CdThBr6 (C2/m)

CdThBr6 was derived from CaThI6 (C2/m) by replacing I by Br, then replacing Ca by Cd.

How was it computed?
Our DFT code relaxed the cell in r2SCAN+D3(BJ), with our DFT code's soft PAW datasets, plane waves to 500 eV, Gaussian smearing of 0.02 eV. A copy was also relaxed with the hybrid HSE06+D3(BJ) (our DFT code) and rVV10 (our DFT code).

Computing times, on virtual CPUs of a shared AMD EPYC server
Method | k-points | One run
r2SCAN+D3(BJ) (our DFT code) | 4×4×4 | 46 s on 1 CPU
rVV10 (our DFT code) | 4×4×4 | 24 s on 1 CPU
r2SCAN+rVV10 (VASP) | 4×4×4 | not given
TASK (VASP) | 4×4×4 | not given
DD-RSH-CAM (our DFT code) | 2×2×2 | 44 s on 1 CPU
HSE06+D3(BJ) (our DFT code) | 3×3×3 | 49 s on 1 CPU
One run is the wall time to compute the 8-atom cell from scratch, at fixed geometry with those k-points, plus any analysis of its bands, orbitals and charges, which differs between methods. One run of DD-RSH-CAM (our DFT code) leaves out the run for its permittivity. Semilocal runs correct the energies, forces and stresses of HSE06+D3(BJ) (our DFT code) for a coarse k-mesh, and a single run's time leaves them out.

Spin-orbit coupling is left out of the properties listed below, though the crystal holds Th. The formation energy's elemental references include the Br2 molecule. HSE06+D3(BJ) (our DFT code): In tests on layered crystals, this functional made a layer's own lattice about 1% too small, and put the layers about 3% too close. The HSE06+D3(BJ) k-mesh is coarse, which can put its gap about 0.05 eV off.

Where are the atoms?
data_CdThBr6
_symmetry_space_group_name_H-M 'C2/m'
_symmetry_Int_Tables_number 12
_cell_length_a 6.934
_cell_length_b 11.866
_cell_length_c 6.935
_cell_angle_alpha 90
_cell_angle_beta 108.92
_cell_angle_gamma 90
loop_
_atom_site_label
_atom_site_fract_x
_atom_site_fract_y
_atom_site_fract_z
Cd1 0 0 0
Br1 0.7477 0 0.2501
Br2 0.2401 0.1652 0.2421
Th1 0 0.5 0.5

What does the calculation predict?
Property | r2SCAN+D3(BJ) | HSE06+D3(BJ) | rVV10
Band gap (eV) | 3.41 | 4.06 | 2.55
Formation energy (eV/atom) | −1.783 | n/a | −1.652
Volume per atom (Å³) | 33.73 | 32.43 | 33.76
Bulk modulus (GPa) | n/a | 20 | 20
Harmonic-mean electron mass (m_e) | 0.624 | 0.505 | 0.478
Harmonic-mean hole mass (m_e) | 1.75 | n/a | n/a

In r2SCAN+D3(BJ) the gap is indirect; the valence edge is mainly Br p. TASK in the program VASP disagrees on the harmonic-mean electron mass, giving 1.900 m_e. The hybrid DD-RSH-CAM in our DFT code disagrees on the band gap, giving 5.25 eV.

What is known of its stability?
At 0 K, r2SCAN+D3(BJ) finds no imaginary vibration at the zone centre.